Relaxed structures: ScGa3O6

In ScGa3O6, every Ga atom was replaced by Al, Y or La. Each began in the structure of ScGa3O6, and the atoms and the lattice relaxed within its symmetry.

ScAl3O6 (R3), relaxed in PBEsol (VASP):
{"group": "R3", "cell": {"a": 4.967, "c": 13.176}, "sites": [["Al", "3a", 0, 0, 0.005], ["Al", "3a", 0, 0, 0.497], ["Al", "3a", 0, 0, 0.6975], ["O", "9b", 0.0186, 0.6129, 0.26], ["O", "9b", 0.03, 0.3483, 0.0797], ["Sc", "3a", 0, 0, 0.2814]]}

Y3ScO6 (R3), relaxed in PBEsol (VASP):
{"group": "R3", "cell": {"a": 5.671, "c": 15.76}, "sites": [["O", "9b", 0.0359, 0.6745, 0.2632], ["O", "9b", 0.0557, 0.366, 0.0688], ["Sc", "3a", 0, 0, 0.3061], ["Y", "3a", 0, 0, 0.5007], ["Y", "3a", 0, 0, 0.7023], ["Y", "3a", 0, 0, 0.9952]]}

La3ScO6 (R3), relaxed in PBEsol (VASP):
{"group": "R3", "cell": {"a": 5.946, "c": 16.809}, "sites": [["La", "3a", 0, 0, 0.0111], ["La", "3a", 0, 0, 0.2932], ["La", "3a", 0, 0, 0.4977], ["O", "9b", 0.0147, 0.6352, 0.0679], ["O", "9b", 0.0293, 0.2945, 0.6017], ["Sc", "3a", 0, 0, 0.6891]]}

ScAl3O6 (R3), held on the lattice of ScGa3O6, relaxed in PBEsol (VASP):
{"group": "R3", "cell": {"a": 5.135, "c": 13.785}, "sites": [["Al", "3a", 0, 0, 0.3064], ["Al", "3a", 0, 0, 0.5025], ["Al", "3a", 0, 0, 0.9965], ["O", "9b", 0.0109, 0.3122, 0.5903], ["O", "9b", 0.0698, 0.7132, 0.0715], ["Sc", "3a", 0, 0, 0.7094]]}
